Relaxed structures: Ta4Cr2C3

In Ta4Cr2C3, one Ta atom in 16 (site 4 of 4) was replaced by Nb, Hf or W. All runs used one cell of 36 atoms, in which the atoms and the lattice relaxed.

Nb substituting for Ta (site 4 of 4) in Ta4Cr2C3 (P3m1), 1 in 16, relaxed in r2SCAN:
{"group": "P3m1", "cell": {"a": 6.087, "c": 14.01}, "sites": [["C", "1c", "2/3", "1/3", 0.0169], ["C", "1c", "2/3", "1/3", 0.3384], ["C", "1c", "2/3", "1/3", 0.659], ["C", "3d", 0.1667, 0.3333, 0.3383], ["C", "3d", 0.1668, 0.3336, 0.659], ["C", "3d", 0.1674, 0.3348, 0.0174], ["Cr", "1b", "1/3", "2/3", 0.0869], ["Cr", "1b", "1/3", "2/3", 0.4074], ["Cr", "3d", 0.333, 0.1665, 0.0862], ["Cr", "3d", 0.3332, 0.1666, 0.4074], ["Nb", "1a", 0, 0, 0.926], ["Ta", "1a", 0, 0, 0.2474], ["Ta", "1a", 0, 0, 0.5688], ["Ta", "1b", "1/3", "2/3", 0.7498], ["Ta", "3d", 0.0001, 0.5, 0.5688], ["Ta", "3d", 0.0001, 0.5001, 0.9258], ["Ta", "3d", 0.3335, 0.1668, 0.7494], ["Ta", "3d", 0.5, 0, 0.2475]]}

Nb substituting for Ta (site 4 of 4) in Ta4Cr2C3 (P3m1), 1 in 16, relaxed in PBEsol:
{"group": "P3m1", "cell": {"a": 6.056, "c": 13.946}, "sites": [["C", "1c", "2/3", "1/3", 0.0171], ["C", "1c", "2/3", "1/3", 0.3387], ["C", "1c", "2/3", "1/3", 0.6589], ["C", "3d", 0.1667, 0.3333, 0.3387], ["C", "3d", 0.1668, 0.3335, 0.6589], ["C", "3d", 0.1673, 0.3346, 0.0175], ["Cr", "1b", "1/3", "2/3", 0.0867], ["Cr", "1b", "1/3", "2/3", 0.4073], ["Cr", "3d", 0.3331, 0.1665, 0.0861], ["Cr", "3d", 0.3333, 0.1666, 0.4073], ["Nb", "1a", 0, 0, 0.9264], ["Ta", "1a", 0, 0, 0.2474], ["Ta", "1a", 0, 0, 0.5687], ["Ta", "1b", "1/3", "2/3", 0.7495], ["Ta", "3d", 0.0001, 0.5, 0.5686], ["Ta", "3d", 0.0001, 0.5001, 0.926], ["Ta", "3d", 0.3335, 0.1667, 0.7492], ["Ta", "3d", 0.5, 0, 0.2475]]}

Nb substituting for Ta (site 4 of 4) in Ta4Cr2C3 (P3m1), 1 in 16, relaxed in HSE06:
{"group": "P3m1", "cell": {"a": 6.069, "c": 13.918}, "sites": [["C", "1c", "2/3", "1/3", 0.0186], ["C", "1c", "2/3", "1/3", 0.339], ["C", "1c", "2/3", "1/3", 0.6582], ["C", "3d", 0.1667, 0.3333, 0.339], ["C", "3d", 0.1668, 0.3335, 0.6582], ["C", "3d", 0.1672, 0.3345, 0.0189], ["Cr", "1b", "1/3", "2/3", 0.0868], ["Cr", "1b", "1/3", "2/3", 0.4065], ["Cr", "3d", 0.333, 0.1665, 0.0861], ["Cr", "3d", 0.3333, 0.1666, 0.4064], ["Nb", "1a", 0, 0, 0.9274], ["Ta", "1a", 0, 0, 0.2474], ["Ta", "1a", 0, 0, 0.5679], ["Ta", "1b", "1/3", "2/3", 0.7492], ["Ta", "3d", 0, 0.5, 0.2475], ["Ta", "3d", 0, 0.5, 0.5678], ["Ta", "3d", 0.0001, 0.5, 0.9268], ["Ta", "3d", 0.3334, 0.1667, 0.749]]}

Hf substituting for Ta (site 4 of 4) in Ta4Cr2C3 (P3m1), 1 in 16, relaxed in r2SCAN:
{"group": "P3m1", "cell": {"a": 6.095, "c": 14.048}, "sites": [["C", "1c", "2/3", "1/3", 0.0174], ["C", "1c", "2/3", "1/3", 0.3385], ["C", "1c", "2/3", "1/3", 0.6579], ["C", "3d", 0.1667, 0.3333, 0.3384], ["C", "3d", 0.1668, 0.3337, 0.6582], ["C", "3d", 0.1683, 0.3366, 0.0183], ["Cr", "1b", "1/3", "2/3", 0.0883], ["Cr", "1b", "1/3", "2/3", 0.4075], ["Cr", "3d", 0.333, 0.1665, 0.4074], ["Cr", "3d", 0.3337, 0.1669, 0.0875], ["Hf", "1a", 0, 0, 0.9227], ["Ta", "1a", 0, 0, 0.2478], ["Ta", "1a", 0, 0, 0.5681], ["Ta", "1b", "1/3", "2/3", 0.7505], ["Ta", "3d", 0, 0.5, 0.9266], ["Ta", "3d", 0.0006, 0.5003, 0.5682], ["Ta", "3d", 0.3349, 0.1674, 0.7478], ["Ta", "3d", 0.5001, 0.0002, 0.2479]]}

Hf substituting for Ta (site 4 of 4) in Ta4Cr2C3 (P3m1), 1 in 16, relaxed in PBEsol:
{"group": "P3m1", "cell": {"a": 6.062, "c": 13.987}, "sites": [["C", "1c", "2/3", "1/3", 0.0176], ["C", "1c", "2/3", "1/3", 0.3388], ["C", "1c", "2/3", "1/3", 0.6578], ["C", "3d", 0.1667, 0.3333, 0.3387], ["C", "3d", 0.1669, 0.3337, 0.6582], ["C", "3d", 0.1681, 0.3362, 0.0185], ["Cr", "1b", "1/3", "2/3", 0.0883], ["Cr", "1b", "1/3", "2/3", 0.4073], ["Cr", "3d", 0.3331, 0.1666, 0.4073], ["Cr", "3d", 0.3337, 0.1669, 0.0874], ["Hf", "1a", 0, 0, 0.9228], ["Ta", "1a", 0, 0, 0.2478], ["Ta", "1a", 0, 0, 0.5681], ["Ta", "1b", "1/3", "2/3", 0.7502], ["Ta", "3d", 0.0001, 0.5001, 0.9269], ["Ta", "3d", 0.0006, 0.5003, 0.5681], ["Ta", "3d", 0.3349, 0.1675, 0.7475], ["Ta", "3d", 0.5001, 0.0001, 0.2479]]}

Hf substituting for Ta (site 4 of 4) in Ta4Cr2C3 (P3m1), 1 in 16, relaxed in HSE06:
{"group": "P3m1", "cell": {"a": 6.076, "c": 13.964}, "sites": [["C", "1c", "2/3", "1/3", 0.0191], ["C", "1c", "2/3", "1/3", 0.3391], ["C", "1c", "2/3", "1/3", 0.657], ["C", "3d", 0.1667, 0.3334, 0.3391], ["C", "3d", 0.1668, 0.3337, 0.6573], ["C", "3d", 0.1684, 0.3368, 0.02], ["Cr", "1b", "1/3", "2/3", 0.0886], ["Cr", "1b", "1/3", "2/3", 0.4066], ["Cr", "3d", 0.3328, 0.1664, 0.4064], ["Cr", "3d", 0.3335, 0.1667, 0.0875], ["Hf", "1a", 0, 0, 0.9234], ["Ta", "1a", 0, 0, 0.2478], ["Ta", "1a", 0, 0, 0.567], ["Ta", "1b", "1/3", "2/3", 0.75], ["Ta", "3d", 0, 0.5, 0.9277], ["Ta", "3d", 0.0005, 0.5003, 0.5673], ["Ta", "3d", 0.335, 0.1675, 0.7472], ["Ta", "3d", 0.5001, 0.0001, 0.2479]]}

W substituting for Ta (site 4 of 4) in Ta4Cr2C3 (P3m1), 1 in 16, relaxed in r2SCAN:
{"group": "P3m1", "cell": {"a": 6.078, "c": 13.965}, "sites": [["C", "1c", "2/3", "1/3", 0.0166], ["C", "1c", "2/3", "1/3", 0.3382], ["C", "1c", "2/3", "1/3", 0.6601], ["C", "3d", 0.1659, 0.3317, 0.0161], ["C", "3d", 0.1665, 0.3331, 0.6598], ["C", "3d", 0.1667, 0.3334, 0.3383], ["Cr", "1b", "1/3", "2/3", 0.086], ["Cr", "1b", "1/3", "2/3", 0.4073], ["Cr", "3d", 0.3323, 0.1661, 0.0853], ["Cr", "3d", 0.3332, 0.1666, 0.4076], ["Ta", "1a", 0, 0, 0.2471], ["Ta", "1a", 0, 0, 0.5692], ["Ta", "1b", "1/3", "2/3", 0.7491], ["Ta", "3d", 0.0001, 0.5, 0.9253], ["Ta", "3d", 0.0002, 0.5001, 0.2469], ["Ta", "3d", 0.3325, 0.1662, 0.7511], ["Ta", "3d", 0.5002, 0.0004, 0.5693], ["W", "1a", 0, 0, 0.9276]]}

W substituting for Ta (site 4 of 4) in Ta4Cr2C3 (P3m1), 1 in 16, relaxed in PBEsol:
{"group": "P3m1", "cell": {"a": 6.048, "c": 13.907}, "sites": [["C", "1c", "2/3", "1/3", 0.0169], ["C", "1c", "2/3", "1/3", 0.3385], ["C", "1c", "2/3", "1/3", 0.66], ["C", "3d", 0.166, 0.3319, 0.0164], ["C", "3d", 0.1665, 0.333, 0.6597], ["C", "3d", 0.1667, 0.3334, 0.3386], ["Cr", "1b", "1/3", "2/3", 0.0855], ["Cr", "1b", "1/3", "2/3", 0.4072], ["Cr", "3d", 0.3321, 0.1661, 0.0851], ["Cr", "3d", 0.3332, 0.1666, 0.4074], ["Ta", "1a", 0, 0, 0.2472], ["Ta", "1a", 0, 0, 0.5691], ["Ta", "1b", "1/3", "2/3", 0.7489], ["Ta", "3d", 0, 0.5, 0.9254], ["Ta", "3d", 0.0001, 0.5001, 0.2471], ["Ta", "3d", 0.3324, 0.1662, 0.7507], ["Ta", "3d", 0.5002, 0.0004, 0.5692], ["W", "1a", 0, 0, 0.9281]]}

W substituting for Ta (site 4 of 4) in Ta4Cr2C3 (P3m1), 1 in 16, relaxed in HSE06:
{"group": "P3m1", "cell": {"a": 6.061, "c": 13.875}, "sites": [["C", "1c", "2/3", "1/3", 0.0183], ["C", "1c", "2/3", "1/3", 0.3387], ["C", "1c", "2/3", "1/3", 0.6593], ["C", "3d", 0.1658, 0.3315, 0.0178], ["C", "3d", 0.1666, 0.3332, 0.659], ["C", "3d", 0.1667, 0.3334, 0.3389], ["Cr", "1b", "1/3", "2/3", 0.086], ["Cr", "1b", "1/3", "2/3", 0.4064], ["Cr", "3d", 0.3326, 0.1663, 0.0852], ["Cr", "3d", 0.3332, 0.1666, 0.4066], ["Ta", "1a", 0, 0, 0.2473], ["Ta", "1a", 0, 0, 0.5684], ["Ta", "1b", "1/3", "2/3", 0.7486], ["Ta", "3d", 0.0003, 0.5001, 0.2468], ["Ta", "3d", 0.3325, 0.1662, 0.7505], ["Ta", "3d", 0.5, 0, 0.9264], ["Ta", "3d", 0.5002, 0.0004, 0.5684], ["W", "1a", 0, 0, 0.9286]]}
